Mn2AuC (R-3m)

The starting structure is a calculated one from the Alexandria database (agm001981466).

Structure relaxed by r2SCAN in our DFT code. Also run on that structure: OFR2 (VASP). Relaxed separately: PBEsol (our DFT code) and the machine-learned potential PET-OMat-S.

Computing times, on virtual CPUs of a shared AMD EPYC server
Method | k-points | One run
r2SCAN (our DFT code) | 14×14×14 | 2.1 min on 1 CPU
r2SCAN (VASP) | 14×14×14 | not given
PBEsol (our DFT code) | 14×14×14 | 51 s on 1 CPU
OFR2 (VASP) | 14×14×14 | not given
r2SCAN+rVV10 (our DFT code) | 14×14×14 | 57 s on 1 CPU
TM (VASP) | 14×14×14 | not given
HSE06 (our DFT code) | 13×13×13 | 37 s on 16 CPUs
PET-OMat-S | n/a | under 1 s on 1 CPU
PBEsol+DMFT (w2dynamics) | 14×14×14 | not given
One run is the wall time to compute the 4-atom cell from scratch, at fixed geometry with those k-points, plus any analysis of its bands, orbitals and charges, which differs between methods. DMFT's k-points and times are for primitive cells, which can have fewer atoms, and one run covers its bands and all the iterations of its loop.

r2SCAN tends to overstate a metal's moments. The formation energy's elemental references include diamond-cubic C and antiferromagnetic fcc Mn. OFR2 is an orbital-free form of r2SCAN, made for metals, which takes the density's Laplacian in place of the kinetic energy density. The density of states is a broadened average over interpolated bands, and can be 20% or more from the value at the Fermi level itself. Bulk Mn2AuC was computed with parallel spins. At its relaxed geometry under PBEsol, the lower of two antiparallel starts ends within 15 meV per magnetic atom, so the true order is left open. That test may not hold for r2SCAN, which finds much larger moments. The k-mesh alone can make changes of about 3% in the density of states, so its trend here is hardly resolved.

data_Mn2AuC
_symmetry_space_group_name_H-M 'R-3m'
_symmetry_Int_Tables_number 166
_cell_length_a 2.925
_cell_length_b 2.925
_cell_length_c 19.738
_cell_angle_alpha 90
_cell_angle_beta 90
_cell_angle_gamma 120
loop_
_atom_site_label
_atom_site_fract_x
_atom_site_fract_y
_atom_site_fract_z
C1 0 0 0.5
Mn1 0 0 0.221
Au1 0 0 0

At 0 K, PBEsol finds no imaginary vibration at the zone centre.

Formation energy (eV/atom): r2SCAN gives −0.143, PBEsol gives −0.048, PET-OMat-S gives −0.067
Bulk modulus (GPa): PBEsol gives 184, PET-OMat-S gives 155
Density of states within 0.4 eV of E_F (states/eV per atom): r2SCAN gives 0.38, PBEsol gives 0.72, OFR2 gives 0.47
Shear modulus (GPa): PBEsol gives 72, PET-OMat-S gives 58

The hybrid HSE06 in our DFT code disagrees on the formation energy, giving 0.144 eV/atom.